Ca3SnSe4 (Pmmm)

Ca3SnSe4 was modelled from Ca3PbSe4 (Pmmm) by replacing Pb by Sn.

r2SCAN: meta-GGA DFT (our DFT code), gave the structure
HSE06@PBE: hybrid DFT (GPAW), at the r2SCAN geometry
PBEsol: plane-wave DFT (our DFT code), relaxed for itself
MACE-MPA-0: machine-learned potential, relaxed for itself

Computing times, on virtual CPUs of a shared Intel Xeon (Granite Rapids) server
Method | k-points | One run
r2SCAN (our DFT code) | 6×4×3 | 36 s on 1 CPU
r2SCAN (VASP) | 6×4×3 | not given
PBEsol (our DFT code) | 6×4×3 | 22 s on 1 CPU
SCAN (VASP) | 6×4×3 | not given
HSE06@PBE (GPAW) | 4×3×2 | not given
MACE-MPA-0 | n/a | under 1 s on 1 CPU
One run is the wall time to compute the 8-atom cell from scratch, at fixed geometry with those k-points, plus any analysis of its bands, orbitals and charges, which differs between methods.

The crystal is orthorhombic (Pmmm). Its primitive cell in POSCAR format:
Ca3SnSe4
1.0
4.2165 0 0
0 5.9772 0
0 0 8.4669
Ca Se Sn
3 4 1
Direct
0.5 0 0.2509
0 0.5 0.5
0.5 0 0.7491
0 0 0.5
0.5 0.5 0.7447
0 0 0
0.5 0.5 0.2553
0 0.5 0

Ca has 6 Se at 2.96 to 2.99 Å; Sn has 6 Se at 2.99 to 3.02 Å.

Property | Method and value
Band gap (eV) | r2SCAN gives 1.37, HSE06@PBE gives 1.55, PBEsol gives 1.10
Formation energy (eV/atom) | r2SCAN gives −1.824, PBEsol gives −1.626, MACE-MPA-0 gives −1.620
Volume per atom (Å³) | r2SCAN gives 26.67, PBEsol gives 25.81, MACE-MPA-0 gives 27.15
Bulk modulus (GPa) | PBEsol gives 52, MACE-MPA-0 gives 46
Harmonic-mean electron mass (m_e) | r2SCAN gives 0.166
Harmonic-mean hole mass (m_e) | r2SCAN gives 0.26, PBEsol gives 0.25
Shear modulus (GPa) | PBEsol gives 31, MACE-MPA-0 gives 28
Debye temperature from elasticity (K) | PBEsol gives 296, MACE-MPA-0 gives 282

In r2SCAN the gap is indirect; the valence edge is mainly Se p and Sn s; the conduction edge is mainly Sn p.

At 0 K, PBEsol finds no imaginary vibration at the zone centre.